Relaxed structures from a DFT study of C on Ca's site in CaF2 (Fm-3m)

They can include metastable forms and reference structures, such as a clean host or a free molecule. Learned potentials proposed many of the starting structures, and made any amorphous part.

A periodic cell (CCa19F40, charge +1, net moment 1 μB), relaxed in DD-RSH-CAM:
60
Lattice="-2.7192 5.4383 8.1575 8.1575 5.4383 2.7192 -8.1575 5.4383 -2.7192" pbc="T T T"
C -7.838 5.806 -2.108
F -7.058 6.7 -1.52
F -4.332 4.101 -1.342
F -4.249 6.85 -1.335
Ca -2.82 2.784 -0.131
Ca -2.726 8.22 0
Ca -5.257 5.499 0.176
F 0.709 10.084 0.998
F -6.713 6.884 1.225
F 1.337 7.004 1.318
F -1.356 3.723 1.367
F -4.046 4.096 1.385
F 1.371 4.066 1.425
F -3.995 6.828 1.411
F -4.171 9.559 1.357
F -1.299 6.534 1.451
F -1.607 9.181 1.659
Ca 2.741 5.486 2.721
Ca -2.713 5.412 2.801
Ca -0.117 8.014 2.832
Ca -5.388 8.185 2.758
Ca -2.773 10.725 2.831
Ca 0.029 2.941 2.922
F 7.269 6.07 3.66
F 1.354 9.568 3.791
F -1.261 12.182 3.79
F -9.36 9.395 4.028
F -1.377 4.104 4.136
F -4.056 6.783 4.074
F 1.438 6.834 4.103
F 4.31 6.796 4.082
F -6.71 9.525 4.139
F -4.018 12.204 4.125
F 1.354 4.173 4.178
F -1.366 6.743 4.169
F -4.073 9.484 4.151
F -1.351 9.47 4.218
Ca 0.011 10.88 5.344
Ca 2.82 8.121 5.444
Ca -2.716 8.122 5.545
Ca -5.442 10.921 5.461
Ca -2.76 13.669 5.538
Ca -0.002 5.472 5.58
F 1.406 9.545 6.633
F -4.232 6.978 6.729
F -1.372 12.189 6.68
F 1.375 12.224 6.696
F 1.47 6.847 6.826
F -1.182 6.97 6.807
F 4.087 9.494 6.796
F -4.164 9.617 6.843
F -1.344 9.591 6.853
F -4.136 12.25 6.865
Ca 0.125 8.316 8.034
Ca 0.052 13.505 7.999
Ca -2.719 10.877 8.143
Ca 2.791 10.901 8.188
F 3.975 9.46 9.474
F 1.34 9.583 9.478
F 1.291 12.253 9.474

A periodic cell (CCa19F40), relaxed in DD-RSH-CAM:
60
Lattice="-2.7192 5.4383 8.1575 8.1575 5.4383 2.7192 -8.1575 5.4383 -2.7192" pbc="T T T"
F -4.182 4.014 -1.358
F -6.534 7.153 -1.061
Ca -2.749 8.086 -0.125
Ca -2.677 2.677 0.044
Ca -5.47 5.492 -0.035
Ca -0.009 5.474 0.017
F 0.189 0.229 0.157
C 0.72 10.041 0.632
F -0.434 9.284 0.968
F -4.09 4.086 1.329
F -4.115 6.806 1.303
F 4.012 4.035 1.363
F 1.333 4.262 1.351
F 4.076 6.707 1.415
F -1.409 6.885 1.362
F 1.386 6.964 1.419
F -3.79 9.509 1.367
F -1.335 4.17 1.465
F -6.825 6.766 1.475
Ca -2.76 5.447 2.682
Ca 2.761 5.405 2.73
Ca -5.406 8.123 2.714
Ca 0.003 2.734 2.781
Ca -2.776 10.984 2.811
Ca -0.021 7.997 2.851
F -1.403 9.461 3.912
F -1.362 6.686 4.026
F -4.047 6.794 4
F 1.333 9.48 3.951
F 1.487 4.079 4.101
F 1.362 6.769 4.109
F 3.997 6.776 4.116
F -6.934 9.459 4.079
F -4.148 9.523 4.098
F -4.09 12.251 4.115
F -1.385 12.18 4.203
F 6.604 6.978 4.348
F -1.274 4.01 4.386
Ca 2.731 8.179 5.435
Ca 0 10.859 5.444
Ca 0.077 5.503 5.453
Ca -2.745 8.122 5.473
Ca -5.459 10.827 5.458
Ca -2.78 13.543 5.468
F -4.246 6.962 6.625
F -1.125 6.994 6.574
F 4.134 9.506 6.724
F -6.734 12.164 6.75
F 1.461 6.762 6.798
F 1.362 9.5 6.753
F -1.405 9.604 6.755
F -4.051 12.156 6.796
F 1.433 12.182 6.832
F -1.296 12.286 6.838
F -4.114 9.55 6.869
F -1.628 14.795 7.566
Ca -0.03 8.173 8.143
Ca 2.789 10.843 8.183
Ca 0.162 13.418 8.191
F 3.911 9.32 9.345

A periodic cell (CCa19F40, charge -1, net moment 1 μB), relaxed in DD-RSH-CAM:
60
Lattice="-2.7192 5.4383 8.1575 8.1575 5.4383 2.7192 -8.1575 5.4383 -2.7192" pbc="T T T"
F -4.107 4.041 -1.319
F -6.558 7.054 -1.1
Ca -2.664 2.671 0.04
Ca -5.361 5.532 -0.002
Ca 0.012 5.459 0.027
Ca -2.685 8.193 -0.001
F 0.169 10.765 0.166
F -1.353 6.743 1.338
F -4.053 6.818 1.347
F -4.071 4.092 1.35
F -1.339 4.112 1.407
F 4.026 4.08 1.354
F 1.33 4.2 1.399
F 4.053 6.743 1.413
F 1.375 6.925 1.424
F -4.149 9.53 1.364
F -6.774 6.768 1.48
F -1.558 9.327 1.59
Ca -0.001 2.71 2.749
Ca -2.71 5.417 2.715
Ca 2.699 5.432 2.748
Ca -0.107 8.111 2.745
Ca -5.413 8.151 2.736
Ca -2.696 10.872 2.73
F 1.379 9.513 3.821
F -4.055 6.772 4.023
F -1.38 6.751 4.034
F 1.338 4.081 4.123
F 1.317 6.809 4.113
F 4.01 6.789 4.088
F -6.792 9.483 4.104
F -4.064 9.5 4.105
F -4.046 12.223 4.081
F -1.355 4.065 4.202
F -9.491 9.545 4.232
F -1.327 9.492 4.201
F -1.335 12.208 4.18
F 6.632 6.959 4.307
Ca 2.741 8.147 5.414
Ca -2.755 13.564 5.447
Ca 0.026 5.488 5.472
Ca -2.713 8.128 5.503
Ca -5.397 10.857 5.462
Ca 0.006 10.872 5.467
F -4.232 6.944 6.647
F -1.139 6.994 6.634
F 1.381 9.493 6.715
F 4.1 9.496 6.731
F 1.466 6.768 6.817
F -4.068 9.546 6.848
F -6.679 12.217 6.788
F -4.01 12.177 6.797
F -1.301 12.294 6.846
F -1.344 9.604 6.873
F 1.41 12.194 6.854
Ca 0.004 8.16 8.174
Ca 2.782 10.851 8.194
Ca 0.127 13.495 8.199
C -1.628 15.348 8.468
F 3.938 9.331 9.351

A periodic cell (CCa19F40, charge -2, net moment 2 μB), relaxed in DD-RSH-CAM:
60
Lattice="-2.7192 5.4383 8.1575 8.1575 5.4383 2.7192 -8.1575 5.4383 -2.7192" pbc="T T T"
F -4.065 4.058 -1.34
F -6.524 7.12 -1.078
Ca -2.688 2.684 0
Ca -5.414 5.505 0.011
Ca 0.01 5.456 0.009
Ca -2.696 8.195 -0.017
F 0.329 10.58 0.329
C 1.083 9.837 1.088
F -4.075 4.095 1.336
F -1.366 4.11 1.304
F -1.352 6.745 1.32
F -4.066 6.838 1.337
F 4.012 4.088 1.375
F 1.308 4.208 1.388
F 4.026 6.776 1.381
F 1.358 6.882 1.411
F -4.197 9.563 1.357
F -6.786 6.769 1.479
F -1.661 9.284 1.623
Ca -0.019 2.716 2.715
Ca -2.716 5.441 2.671
Ca 2.672 5.455 2.725
Ca -5.424 8.17 2.727
Ca -0.07 8.166 2.74
Ca -2.701 10.887 2.727
F -9.242 9.269 3.792
F -1.395 4.099 3.97
F -4.069 6.785 4.011
F -1.394 6.782 4.022
F 1.312 4.071 4.105
F 1.317 6.8 4.106
F 3.999 6.809 4.076
F -6.674 9.535 4.107
F -4.018 9.51 4.086
F 1.394 9.497 4.083
F -4.039 12.242 4.074
F -1.316 9.525 4.202
F -1.329 12.226 4.17
F 6.616 6.961 4.276
Ca 2.729 8.161 5.437
Ca -0.009 5.443 5.456
Ca -2.696 8.123 5.485
Ca -5.382 10.873 5.454
Ca 0.014 10.872 5.489
Ca -2.7 13.621 5.45
F -4.228 6.948 6.641
F -1.154 6.957 6.637
F 4.083 9.528 6.724
F 1.458 6.793 6.815
F 1.379 9.515 6.809
F -4.049 9.554 6.795
F -6.68 12.215 6.784
F -4.011 12.205 6.786
F 1.395 12.236 6.841
F -1.346 9.541 6.867
F -1.324 12.165 6.861
Ca 0.025 13.597 8.125
Ca 0.003 8.146 8.168
Ca 2.755 10.878 8.192
F 3.921 9.355 9.341

A periodic cell (CCa19F40, charge -3, net moment 1 μB), relaxed in DD-RSH-CAM:
60
Lattice="-2.7192 5.4383 8.1575 8.1575 5.4383 2.7192 -8.1575 5.4383 -2.7192" pbc="T T T"
C -6.939 6.614 -1.497
F -5.912 7.674 -0.45
Ca -5.469 5.425 -0.054
Ca -2.745 2.676 -0.048
Ca -2.749 8.18 -0.05
F -1.401 6.776 1.249
F -4.135 4.021 1.293
F -1.441 4.135 1.256
F 1.208 4.185 1.311
F -4.071 6.744 1.332
F 1.28 6.747 1.335
F -4.18 9.49 1.328
F 3.979 6.779 1.383
F -1.548 9.376 1.469
F -6.856 6.703 1.594
F 1.556 9.245 1.572
Ca -2.747 5.4 2.635
Ca -0.037 2.631 2.696
Ca 2.607 5.369 2.673
Ca -5.475 8.108 2.66
Ca -0.048 8.173 2.668
Ca -2.726 10.852 2.675
F -1.437 6.76 3.91
F -9.381 9.36 3.909
F -1.42 4.07 3.989
F 3.885 6.717 4.043
F -4.109 6.757 3.991
F 1.251 6.769 4.043
F -4.065 9.473 4.021
F -4.058 12.217 4.027
F 1.272 4.066 4.103
F -6.732 9.48 4.057
F -1.386 9.495 4.12
F 1.308 9.472 4.155
F -1.382 12.183 4.172
F 6.404 7.041 4.309
Ca -0.048 5.41 5.432
Ca -2.734 8.102 5.418
Ca 2.684 8.119 5.396
Ca -5.392 10.843 5.384
Ca -2.717 13.61 5.429
Ca -0.034 10.82 5.493
F -1.143 7.01 6.452
F -4.244 6.91 6.63
F 1.443 6.732 6.742
F -6.718 9.508 6.745
F -4.055 9.519 6.728
F 4.057 9.5 6.692
F -6.552 12.198 6.711
F -3.979 12.18 6.713
F -1.385 9.538 6.814
F 1.363 9.472 6.811
F -1.339 12.197 6.83
F 1.356 12.209 6.892
Ca -2.754 10.869 8.114
Ca 0 8.056 8.159
Ca 2.722 10.851 8.168
Ca -0.033 13.613 8.157
F 3.919 9.348 9.336
F 1.294 9.561 9.482

A periodic cell (CCa19F40, charge -4, net moment 2 μB), relaxed in DD-RSH-CAM:
60
Lattice="-2.7192 5.4383 8.1575 8.1575 5.4383 2.7192 -8.1575 5.4383 -2.7192" pbc="T T T"
C -7.07 6.406 -1.609
Ca -5.527 5.555 -0.109
Ca -2.789 2.695 -0.049
F -5.502 8.062 -0.019
Ca -2.854 8.196 -0.033
F -1.484 4.191 1.186
F -1.385 6.803 1.221
F -4.173 4.027 1.295
F 1.173 4.08 1.286
F 1.276 6.65 1.34
F -3.998 6.704 1.389
F 3.972 6.793 1.361
F -4.102 9.607 1.406
F -1.557 9.358 1.468
F -6.868 6.683 1.573
F 1.68 9.114 1.68
Ca -5.453 8.124 2.535
Ca -2.736 5.364 2.626
Ca 0.08 2.541 2.676
Ca 2.597 5.28 2.675
Ca -0.042 8.164 2.657
Ca -2.674 10.873 2.69
F -1.456 6.734 3.888
F -9.381 9.345 3.887
F -1.431 4.033 3.973
F 3.853 6.74 3.998
F -4.121 6.763 3.993
F 1.23 6.768 4.038
F -6.724 9.444 4.037
F -4.061 9.48 4.016
F -4.051 12.229 4
F 1.226 4.117 4.146
F -1.397 9.473 4.12
F 1.254 9.462 4.194
F -1.368 12.148 4.209
F 6.332 7.17 4.399
Ca -0.062 5.423 5.444
Ca -2.759 8.108 5.407
Ca 2.655 8.115 5.368
Ca -5.393 10.832 5.359
Ca -2.718 13.591 5.422
Ca -0.033 10.797 5.516
F -1.081 7.109 6.375
F -4.268 6.911 6.625
F 1.462 6.693 6.726
F -6.685 9.524 6.706
F -4.057 9.507 6.702
F 4.049 9.5 6.693
F -3.989 12.146 6.672
F -6.58 12.203 6.681
F 1.358 9.445 6.819
F -1.414 9.573 6.814
F -1.344 12.21 6.847
F 1.347 12.188 6.861
Ca -2.771 10.867 8.105
Ca 2.714 10.856 8.147
Ca -0.011 13.612 8.153
Ca -0.092 8.012 8.263
F 3.892 9.311 9.318
F 1.323 9.629 9.444
